Relaxed structures: RuNi3Al4

In RuNi3Al4, one Ru atom in 4 was replaced by Co or Cu. All runs used one cell of 32 atoms, in which the atoms and the lattice relaxed.

RuNi3Al4 (Cmmm), relaxed in r2SCAN:
{"group": "Cmmm", "cell": {"a": 5.683, "b": 8.3, "c": 4.131}, "sites": [["Al", "4e", 0.25, 0.25, 0], ["Al", "4h", 0.2429, 0, 0.5], ["Ni", "2a", 0, 0, 0], ["Ni", "4j", 0, 0.2563, 0.5], ["Ru", "2b", 0, 0.5, 0]]}

RuNi3Al4 (Cmmm), relaxed in PBEsol:
{"group": "Cmmm", "cell": {"a": 5.67, "b": 8.301, "c": 4.13}, "sites": [["Al", "4e", 0.25, 0.25, 0], ["Al", "4h", 0.2425, 0, 0.5], ["Ni", "2a", 0, 0, 0], ["Ni", "4j", 0, 0.2569, 0.5], ["Ru", "2b", 0, 0.5, 0]]}

RuNi3Al4 (Cmmm), relaxed in r2SCAN+SOC:
{"group": "Cmmm", "cell": {"a": 5.684, "b": 8.299, "c": 4.131}, "sites": [["Al", "4e", 0.25, 0.25, 0], ["Al", "4h", 0.2429, 0, 0.5], ["Ni", "2a", 0, 0, 0], ["Ni", "4j", 0, 0.2563, 0.5], ["Ru", "2b", 0, 0.5, 0]]}

RuNi3Al4 (Cmmm), relaxed in HSE06:
{"group": "Cmmm", "cell": {"a": 5.653, "b": 8.319, "c": 4.136}, "sites": [["Al", "4e", 0.25, 0.25, 0], ["Al", "4h", 0.2437, 0, 0.5], ["Ni", "2a", 0, 0, 0], ["Ni", "4j", 0, 0.259, 0.5], ["Ru", "2b", 0, 0.5, 0]]}

RuNi3Al4 (Cmmm), relaxed in HSE03:
{"group": "Cmmm", "cell": {"a": 5.657, "b": 8.323, "c": 4.139}, "sites": [["Al", "4e", 0.25, 0.25, 0], ["Al", "4h", 0.2436, 0, 0.5], ["Ni", "2a", 0, 0, 0], ["Ni", "4j", 0, 0.2587, 0.5], ["Ru", "2b", 0, 0.5, 0]]}

Co substituting for Ru in RuNi3Al4 (Cmmm), 1 in 4, relaxed in r2SCAN:
{"group": "Fmmm", "cell": {"a": 8.229, "b": 11.34, "c": 16.52}, "sites": [["Al", "16k", 0.25, 0.1215, 0.25], ["Al", "16m", 0, 0.1238, 0.3773], ["Al", "16m", 0, 0.1248, 0.1252], ["Al", "16o", 0.2466, 0.1269, 0.5], ["Co", "4b", 0, 0, 0.5], ["Ni", "8h", 0, 0.2489, 0.5], ["Ni", "8i", 0, 0, 0.2528], ["Ni", "16j", 0.25, 0.25, 0.1272], ["Ni", "16n", 0.2491, 0, 0.3786], ["Ru", "4a", 0, 0, 0], ["Ru", "8c", 0, 0.25, 0.25]]}

Co substituting for Ru in RuNi3Al4 (Cmmm), 1 in 4, relaxed in PBEsol:
{"group": "Fmmm", "cell": {"a": 8.224, "b": 11.331, "c": 16.509}, "sites": [["Al", "16k", 0.25, 0.1214, 0.25], ["Al", "16m", 0, 0.1238, 0.3774], ["Al", "16m", 0, 0.1248, 0.1252], ["Al", "16o", 0.2464, 0.127, 0.5], ["Co", "4b", 0, 0, 0.5], ["Ni", "8h", 0, 0.2494, 0.5], ["Ni", "8i", 0, 0, 0.2528], ["Ni", "16j", 0.25, 0.25, 0.1274], ["Ni", "16n", 0.2494, 0, 0.3786], ["Ru", "4a", 0, 0, 0], ["Ru", "8c", 0, 0.25, 0.25]]}

Co substituting for Ru in RuNi3Al4 (Cmmm), 1 in 4, relaxed in r2SCAN+SOC:
{"group": "Fmmm", "cell": {"a": 8.231, "b": 11.336, "c": 16.523}, "sites": [["Al", "16k", 0.25, 0.1215, 0.25], ["Al", "16m", 0, 0.1238, 0.3772], ["Al", "16m", 0, 0.1248, 0.1253], ["Al", "16o", 0.2466, 0.1269, 0.5], ["Co", "4b", 0, 0, 0.5], ["Ni", "8h", 0, 0.2488, 0.5], ["Ni", "8i", 0, 0, 0.2528], ["Ni", "16j", 0.25, 0.25, 0.1272], ["Ni", "16n", 0.2491, 0, 0.3786], ["Ru", "4a", 0, 0, 0], ["Ru", "8c", 0, 0.25, 0.25]]}

Co substituting for Ru in RuNi3Al4 (Cmmm), 1 in 4, relaxed in HSE06:
{"group": "Fmmm", "cell": {"a": 8.251, "b": 11.231, "c": 16.607}, "sites": [["Al", "16k", 0.25, 0.1219, 0.25], ["Al", "16m", 0, 0.1242, 0.3772], ["Al", "16m", 0, 0.1248, 0.1254], ["Al", "16o", 0.2472, 0.127, 0.5], ["Co", "4b", 0, 0, 0.5], ["Ni", "8h", 0, 0.2473, 0.5], ["Ni", "8i", 0, 0, 0.254], ["Ni", "16j", 0.25, 0.25, 0.1288], ["Ni", "16n", 0.2487, 0, 0.38], ["Ru", "4a", 0, 0, 0], ["Ru", "8c", 0, 0.25, 0.25]]}

Co substituting for Ru in RuNi3Al4 (Cmmm), 1 in 4, relaxed in HSE03:
{"group": "Fmmm", "cell": {"a": 8.258, "b": 11.241, "c": 16.611}, "sites": [["Al", "16k", 0.25, 0.1219, 0.25], ["Al", "16m", 0, 0.1241, 0.3771], ["Al", "16m", 0, 0.1249, 0.1254], ["Al", "16o", 0.2472, 0.1269, 0.5], ["Co", "4b", 0, 0, 0.5], ["Ni", "8h", 0, 0.2473, 0.5], ["Ni", "8i", 0, 0, 0.2537], ["Ni", "16j", 0.25, 0.25, 0.1286], ["Ni", "16n", 0.2488, 0, 0.3799], ["Ru", "4a", 0, 0, 0], ["Ru", "8c", 0, 0.25, 0.25]]}

Cu substituting for Ru in RuNi3Al4 (Cmmm), 1 in 4, relaxed in r2SCAN:
{"group": "Fmmm", "cell": {"a": 8.194, "b": 11.526, "c": 16.442}, "sites": [["Al", "16k", 0.25, 0.1216, 0.25], ["Al", "16m", 0, 0.1245, 0.1252], ["Al", "16m", 0, 0.1258, 0.3762], ["Al", "16o", 0.25, 0.129, 0.5], ["Cu", "4b", 0, 0, 0.5], ["Ni", "8h", 0, 0.249, 0], ["Ni", "8i", 0, 0, 0.2533], ["Ni", "16j", 0.25, 0.25, 0.1269], ["Ni", "16n", 0.2494, 0, 0.3778], ["Ru", "4a", 0, 0, 0], ["Ru", "8c", 0, 0.25, 0.25]]}

Cu substituting for Ru in RuNi3Al4 (Cmmm), 1 in 4, relaxed in PBEsol:
{"group": "Fmmm", "cell": {"a": 8.189, "b": 11.515, "c": 16.433}, "sites": [["Al", "16k", 0.25, 0.1214, 0.25], ["Al", "16m", 0, 0.1244, 0.1253], ["Al", "16m", 0, 0.1259, 0.3762], ["Al", "16o", 0.25, 0.1291, 0], ["Cu", "4b", 0, 0, 0.5], ["Ni", "8h", 0, 0.2488, 0], ["Ni", "8i", 0, 0, 0.2534], ["Ni", "16j", 0.25, 0.25, 0.1271], ["Ni", "16n", 0.2493, 0, 0.3781], ["Ru", "4a", 0, 0, 0], ["Ru", "8c", 0, 0.25, 0.25]]}

Cu substituting for Ru in RuNi3Al4 (Cmmm), 1 in 4, relaxed in r2SCAN+SOC:
{"group": "Fmmm", "cell": {"a": 8.193, "b": 11.528, "c": 16.442}, "sites": [["Al", "16k", 0.25, 0.1215, 0.25], ["Al", "16m", 0, 0.1245, 0.1252], ["Al", "16m", 0, 0.1258, 0.3762], ["Al", "16o", 0.25, 0.129, 0.5], ["Cu", "4b", 0, 0, 0.5], ["Ni", "8h", 0, 0.2489, 0], ["Ni", "8i", 0, 0, 0.2533], ["Ni", "16j", 0.25, 0.25, 0.1269], ["Ni", "16n", 0.2494, 0, 0.3778], ["Ru", "4a", 0, 0, 0], ["Ru", "8c", 0, 0.25, 0.25]]}

Cu substituting for Ru in RuNi3Al4 (Cmmm), 1 in 4, relaxed in HSE06:
{"group": "Fmmm", "cell": {"a": 8.211, "b": 11.462, "c": 16.503}, "sites": [["Al", "16k", 0.25, 0.1222, 0.25], ["Al", "16m", 0, 0.1248, 0.125], ["Al", "16m", 0, 0.1266, 0.3759], ["Al", "16o", 0.2482, 0.1296, 0], ["Cu", "4b", 0, 0, 0.5], ["Ni", "8h", 0, 0.2497, 0], ["Ni", "8i", 0, 0, 0.2542], ["Ni", "16j", 0.25, 0.25, 0.1284], ["Ni", "16n", 0.2497, 0, 0.3787], ["Ru", "4a", 0, 0, 0], ["Ru", "8c", 0, 0.25, 0.25]]}

Cu substituting for Ru in RuNi3Al4 (Cmmm), 1 in 4, relaxed in HSE03:
{"group": "Fmmm", "cell": {"a": 8.216, "b": 11.477, "c": 16.505}, "sites": [["Al", "16k", 0.25, 0.1221, 0.25], ["Al", "16m", 0, 0.1248, 0.125], ["Al", "16m", 0, 0.1265, 0.3759], ["Al", "16o", 0.2483, 0.1295, 0], ["Cu", "4b", 0, 0, 0.5], ["Ni", "8h", 0, 0.2497, 0], ["Ni", "8i", 0, 0, 0.254], ["Ni", "16j", 0.25, 0.25, 0.1282], ["Ni", "16n", 0.2497, 0, 0.3786], ["Ru", "4a", 0, 0, 0], ["Ru", "8c", 0, 0.25, 0.25]]}
